Relaxed structures: BiAs2InSe2Te4

Biaxial strain was applied to BiAs2InSe2Te4 in the (001) plane. Positive strain is tensile. Indices refer to the conventional cell of the ordered crystal (Pm). The atoms and the rest of the lattice relaxed, so that the only stress is the imposed one.

BiAs2InSe2Te4 (Pm), -3% biaxial strain in the (001) plane, relaxed in r2SCAN+rVV10 (VASP):
{"group": "Pm", "cell": {"a": 7.12, "b": 3.971, "c": 20.333, "beta": 98.02}, "sites": [["As", "1a", 0.2101, 0, 0.6073], ["As", "1a", 0.2783, 0, 0.9033], ["As", "1a", 0.7973, 0, 0.4062], ["As", "1b", 0.7952, 0.5, 0.8927], ["Bi", "1b", 0.2848, 0.5, 0.3905], ["Bi", "1b", 0.7177, 0.5, 0.5979], ["In", "1a", 0.6491, 0, 0.0947], ["In", "1b", 0.1617, 0.5, 0.0956], ["Se", "1a", 0.0619, 0, 0.3209], ["Se", "1a", 0.6401, 0, 0.8254], ["Se", "1b", 0.1201, 0.5, 0.8336], ["Se", "1b", 0.6374, 0.5, 0.3332], ["Te", "1a", 0.0209, 0, 0.9901], ["Te", "1a", 0.3636, 0, 0.176], ["Te", "1a", 0.5088, 0, 0.4956], ["Te", "1a", 0.9456, 0, 0.6907], ["Te", "1b", 0.0175, 0.5, 0.5007], ["Te", "1b", 0.404, 0.5, 0.6864], ["Te", "1b", 0.5243, 0.5, 0.9889], ["Te", "1b", 0.8616, 0.5, 0.1703]]}

BiAs2InSe2Te4 (Pm), -3% biaxial strain in the (001) plane, relaxed in rev-vdW-DF2 (VASP):
{"group": "Pm", "cell": {"a": 7.105, "b": 4.014, "c": 19.951, "beta": 97.78}, "sites": [["As", "1a", 0.2079, 0, 0.6101], ["As", "1a", 0.2827, 0, 0.8996], ["As", "1a", 0.8011, 0, 0.4048], ["As", "1b", 0.7927, 0.5, 0.891], ["Bi", "1b", 0.2893, 0.5, 0.3898], ["Bi", "1b", 0.7144, 0.5, 0.602], ["In", "1a", 0.6629, 0, 0.0959], ["In", "1b", 0.176, 0.5, 0.0941], ["Se", "1a", 0.0636, 0, 0.3177], ["Se", "1a", 0.6245, 0, 0.8209], ["Se", "1b", 0.1156, 0.5, 0.8278], ["Se", "1b", 0.6386, 0.5, 0.329], ["Te", "1a", 0.0115, 0, 0.9878], ["Te", "1a", 0.3717, 0, 0.1791], ["Te", "1a", 0.505, 0, 0.4975], ["Te", "1a", 0.9376, 0, 0.6971], ["Te", "1b", 0.0162, 0.5, 0.5016], ["Te", "1b", 0.3995, 0.5, 0.6926], ["Te", "1b", 0.5153, 0.5, 0.9886], ["Te", "1b", 0.874, 0.5, 0.1729]]}

BiAs2InSe2Te4 (Pm), -1.5% biaxial strain in the (001) plane, relaxed in r2SCAN+rVV10 (VASP):
{"group": "Pm", "cell": {"a": 7.23, "b": 4.032, "c": 20.029, "beta": 98.47}, "sites": [["As", "1a", 0.2118, 0, 0.6049], ["As", "1a", 0.2723, 0, 0.9024], ["As", "1a", 0.7989, 0, 0.4033], ["As", "1b", 0.7933, 0.5, 0.892], ["Bi", "1b", 0.2849, 0.5, 0.3932], ["Bi", "1b", 0.7184, 0.5, 0.6005], ["In", "1a", 0.6485, 0, 0.0944], ["In", "1b", 0.1613, 0.5, 0.0972], ["Se", "1a", 0.06, 0, 0.3224], ["Se", "1a", 0.6433, 0, 0.8242], ["Se", "1b", 0.1171, 0.5, 0.8329], ["Se", "1b", 0.6364, 0.5, 0.3325], ["Te", "1a", 0.0226, 0, 0.9903], ["Te", "1a", 0.3657, 0, 0.1767], ["Te", "1a", 0.5098, 0, 0.4969], ["Te", "1a", 0.952, 0, 0.6908], ["Te", "1b", 0.0164, 0.5, 0.501], ["Te", "1b", 0.4029, 0.5, 0.6863], ["Te", "1b", 0.5239, 0.5, 0.9877], ["Te", "1b", 0.8609, 0.5, 0.1704]]}

BiAs2InSe2Te4 (Pm), -1.5% biaxial strain in the (001) plane, relaxed in rev-vdW-DF2 (VASP):
{"group": "Pm", "cell": {"a": 7.215, "b": 4.076, "c": 19.658, "beta": 98.37}, "sites": [["As", "1a", 0.2094, 0, 0.6088], ["As", "1a", 0.2806, 0, 0.8987], ["As", "1a", 0.7995, 0, 0.4028], ["As", "1b", 0.7913, 0.5, 0.8907], ["Bi", "1b", 0.2872, 0.5, 0.3909], ["Bi", "1b", 0.7153, 0.5, 0.6035], ["In", "1a", 0.6603, 0, 0.0961], ["In", "1b", 0.1713, 0.5, 0.0963], ["Se", "1a", 0.0614, 0, 0.318], ["Se", "1a", 0.6281, 0, 0.8204], ["Se", "1b", 0.1172, 0.5, 0.8274], ["Se", "1b", 0.6349, 0.5, 0.3283], ["Te", "1a", 0.017, 0, 0.988], ["Te", "1a", 0.372, 0, 0.1798], ["Te", "1a", 0.5064, 0, 0.4978], ["Te", "1a", 0.9434, 0, 0.6972], ["Te", "1b", 0.0148, 0.5, 0.5016], ["Te", "1b", 0.4006, 0.5, 0.6926], ["Te", "1b", 0.5189, 0.5, 0.9874], ["Te", "1b", 0.8705, 0.5, 0.1739]]}

BiAs2InSe2Te4 (Pm), +1.5% biaxial strain in the (001) plane, relaxed in r2SCAN+rVV10 (VASP):
{"group": "Pm", "cell": {"a": 7.45, "b": 4.155, "c": 19.442, "beta": 99.46}, "sites": [["As", "1a", 0.2222, 0, 0.5993], ["As", "1a", 0.2546, 0, 0.9025], ["As", "1a", 0.8097, 0, 0.3949], ["As", "1b", 0.7915, 0.5, 0.8902], ["Bi", "1b", 0.2892, 0.5, 0.3981], ["Bi", "1b", 0.7245, 0.5, 0.6062], ["In", "1a", 0.6435, 0, 0.094], ["In", "1b", 0.1631, 0.5, 0.1009], ["Se", "1a", 0.057, 0, 0.3224], ["Se", "1a", 0.6492, 0, 0.8223], ["Se", "1b", 0.1009, 0.5, 0.8329], ["Se", "1b", 0.6388, 0.5, 0.3304], ["Te", "1a", 0.0206, 0, 0.9924], ["Te", "1a", 0.3693, 0, 0.1799], ["Te", "1a", 0.5045, 0, 0.4995], ["Te", "1a", 0.9631, 0, 0.69], ["Te", "1b", 0.0208, 0.5, 0.502], ["Te", "1b", 0.4061, 0.5, 0.6868], ["Te", "1b", 0.513, 0.5, 0.9858], ["Te", "1b", 0.8586, 0.5, 0.1696]]}

BiAs2InSe2Te4 (Pm), +1.5% biaxial strain in the (001) plane, relaxed in rev-vdW-DF2 (VASP):
{"group": "Pm", "cell": {"a": 7.435, "b": 4.2, "c": 19.024, "beta": 99.31}, "sites": [["As", "1a", 0.209, 0, 0.6078], ["As", "1a", 0.2728, 0, 0.8976], ["As", "1a", 0.7947, 0, 0.3988], ["As", "1b", 0.7897, 0.5, 0.8901], ["Bi", "1b", 0.2797, 0.5, 0.3913], ["Bi", "1b", 0.7117, 0.5, 0.6052], ["In", "1a", 0.661, 0, 0.0965], ["In", "1b", 0.1726, 0.5, 0.1009], ["Se", "1a", 0.0582, 0, 0.3169], ["Se", "1a", 0.6364, 0, 0.8193], ["Se", "1b", 0.1162, 0.5, 0.8268], ["Se", "1b", 0.6301, 0.5, 0.3264], ["Te", "1a", 0.0248, 0, 0.9894], ["Te", "1a", 0.3792, 0, 0.1829], ["Te", "1a", 0.5082, 0, 0.4967], ["Te", "1a", 0.9481, 0, 0.6968], ["Te", "1b", 0.0138, 0.5, 0.5019], ["Te", "1b", 0.4012, 0.5, 0.6938], ["Te", "1b", 0.5218, 0.5, 0.9855], ["Te", "1b", 0.8706, 0.5, 0.1754]]}

BiAs2InSe2Te4 (Pm), +3% biaxial strain in the (001) plane, relaxed in r2SCAN+rVV10 (VASP):
{"group": "Pm", "cell": {"a": 7.56, "b": 4.216, "c": 19.12, "beta": 99.92}, "sites": [["As", "1a", 0.2229, 0, 0.5989], ["As", "1a", 0.2497, 0, 0.9024], ["As", "1a", 0.8094, 0, 0.3924], ["As", "1b", 0.7955, 0.5, 0.8894], ["Bi", "1b", 0.284, 0.5, 0.3982], ["Bi", "1b", 0.7214, 0.5, 0.6076], ["In", "1a", 0.6436, 0, 0.0935], ["In", "1b", 0.1681, 0.5, 0.103], ["Se", "1a", 0.0537, 0, 0.3212], ["Se", "1a", 0.6558, 0, 0.8217], ["Se", "1b", 0.0959, 0.5, 0.8326], ["Se", "1b", 0.6399, 0.5, 0.3297], ["Te", "1a", 0.0233, 0, 0.9937], ["Te", "1a", 0.3746, 0, 0.1821], ["Te", "1a", 0.4997, 0, 0.4993], ["Te", "1a", 0.9619, 0, 0.6897], ["Te", "1b", 0.0235, 0.5, 0.503], ["Te", "1b", 0.4076, 0.5, 0.6883], ["Te", "1b", 0.5091, 0.5, 0.9847], ["Te", "1b", 0.8603, 0.5, 0.1687]]}

BiAs2InSe2Te4 (Pm), +3% biaxial strain in the (001) plane, relaxed in rev-vdW-DF2 (VASP):
{"group": "Pm", "cell": {"a": 7.545, "b": 4.262, "c": 18.665, "beta": 99.73}, "sites": [["As", "1a", 0.2042, 0, 0.6086], ["As", "1a", 0.2703, 0, 0.8967], ["As", "1a", 0.7875, 0, 0.3974], ["As", "1b", 0.7905, 0.5, 0.89], ["Bi", "1b", 0.2708, 0.5, 0.3904], ["Bi", "1b", 0.7051, 0.5, 0.6057], ["In", "1a", 0.6656, 0, 0.0965], ["In", "1b", 0.1795, 0.5, 0.1032], ["Se", "1a", 0.0563, 0, 0.3154], ["Se", "1a", 0.6421, 0, 0.8189], ["Se", "1b", 0.1165, 0.5, 0.8262], ["Se", "1b", 0.6268, 0.5, 0.3252], ["Te", "1a", 0.0307, 0, 0.9905], ["Te", "1a", 0.3878, 0, 0.1849], ["Te", "1a", 0.5092, 0, 0.4953], ["Te", "1a", 0.9457, 0, 0.6973], ["Te", "1b", 0.0122, 0.5, 0.5024], ["Te", "1b", 0.3996, 0.5, 0.6951], ["Te", "1b", 0.524, 0.5, 0.9846], ["Te", "1b", 0.8756, 0.5, 0.1758]]}

BiAs2InSe2Te4 (Pm), +3% biaxial strain in the (001) plane, other dimensions held, relaxed in r2SCAN+rVV10 (VASP):
{"group": "Pm", "cell": {"a": 7.56, "b": 4.216, "c": 19.757, "beta": 99.23}, "sites": [["As", "1a", 0.225, 0, 0.596], ["As", "1a", 0.2505, 0, 0.9068], ["As", "1a", 0.8176, 0, 0.3944], ["As", "1b", 0.8021, 0.5, 0.8876], ["Bi", "1b", 0.2918, 0.5, 0.4024], ["Bi", "1b", 0.7257, 0.5, 0.6069], ["In", "1a", 0.6314, 0, 0.0925], ["In", "1b", 0.1568, 0.5, 0.0996], ["Se", "1a", 0.0625, 0, 0.326], ["Se", "1a", 0.6639, 0, 0.8228], ["Se", "1b", 0.0967, 0.5, 0.8364], ["Se", "1b", 0.6491, 0.5, 0.3344], ["Te", "1a", 0.0166, 0, 0.9929], ["Te", "1a", 0.359, 0, 0.177], ["Te", "1a", 0.5028, 0, 0.5007], ["Te", "1a", 0.9629, 0, 0.6863], ["Te", "1b", 0.0272, 0.5, 0.5035], ["Te", "1b", 0.4062, 0.5, 0.6831], ["Te", "1b", 0.5034, 0.5, 0.9859], ["Te", "1b", 0.8487, 0.5, 0.1649]]}

BiAs2InSe2Te4 (Pm), +3% biaxial strain in the (001) plane, other dimensions held, relaxed in rev-vdW-DF2 (VASP):
{"group": "Pm", "cell": {"a": 7.545, "b": 4.262, "c": 19.362, "beta": 99.13}, "sites": [["As", "1a", 0.2134, 0, 0.6056], ["As", "1a", 0.2638, 0, 0.8973], ["As", "1a", 0.804, 0, 0.3998], ["As", "1b", 0.7875, 0.5, 0.8893], ["Bi", "1b", 0.2844, 0.5, 0.3969], ["Bi", "1b", 0.714, 0.5, 0.6062], ["In", "1a", 0.652, 0, 0.0936], ["In", "1b", 0.1625, 0.5, 0.0993], ["Se", "1a", 0.0625, 0, 0.323], ["Se", "1a", 0.6434, 0, 0.8202], ["Se", "1b", 0.1131, 0.5, 0.8281], ["Se", "1b", 0.6408, 0.5, 0.332], ["Te", "1a", 0.0231, 0, 0.9883], ["Te", "1a", 0.37, 0, 0.1776], ["Te", "1a", 0.51, 0, 0.4992], ["Te", "1a", 0.952, 0, 0.6936], ["Te", "1b", 0.0199, 0.5, 0.5041], ["Te", "1b", 0.4018, 0.5, 0.691], ["Te", "1b", 0.5207, 0.5, 0.9834], ["Te", "1b", 0.8613, 0.5, 0.1714]]}
